Crystal record: Pd2RuPtGe4 (Pm)

Pd2RuPtGe4 was built from PdNiGe2 (Pmn21; itself made from NiGe by substitution) by replacing 50% of the Ni by Pt in an ordered pattern, then replacing Ni by Ru.

How was it computed?
We optimised the atoms and lattice with plane-wave PBEsol in GPAW, keeping the symmetry. For comparison we relaxed it with the machine-learned potential MACE-MPA-0 and optB88-vdW (VASP).

Computing times, on virtual CPUs of a shared server
Method | k-points | One run
PBEsol (GPAW) | 11×7×7 | 3.9 min on 8 CPUs
optB88-vdW (VASP) | 11×7×7 | not given
MACE-MPA-0 | n/a | under 1 s on 1 CPU
One run is the wall time to compute the 8-atom cell from scratch, at fixed geometry with those k-points, plus any analysis of its bands, orbitals and charges, which differs between methods.

The density of states is a broadened average over interpolated bands, and can be 20% or more from the value at the Fermi level itself.

What does the calculation predict?
Property | PBEsol | MACE-MPA-0 | optB88-vdW
Formation energy (eV/atom) | −0.473 | −0.425 | −0.381
Volume per atom (Å³) | 15.61 | 16.21 | 16.55
Bulk modulus (GPa) | n/a | 133 | n/a
Density of states at E_F (states/eV per atom) | 0.36 | n/a | 0.33

It has no band gap in PBEsol.

What is known of its stability?
At 0 K, MACE-MPA-0 finds no imaginary vibration in a supercell of 64 atoms.

Where are the atoms?
The crystal is monoclinic (Pm). Its primitive cell in JSON:
{"lattice_angstrom": [[-3.5563, 0.0, 0.0], [0.0, -5.6147, -0.0047], [0.0, 0.0111, 6.2543]], "species": ["Pt", "Ru", "Ge", "Ge", "Ge", "Ge", "Pd", "Pd"], "fractional": [[0.5, 0.2492, 0.3049], [0.0, 0.7542, 0.8047], [0.5, 0.0487, 0.9119], [0.0, 0.4406, 0.0749], [0.5, 0.5709, 0.5858], [0.0, 0.9312, 0.429], [0.0, 0.2568, 0.6952], [0.5, 0.7484, 0.1936]]}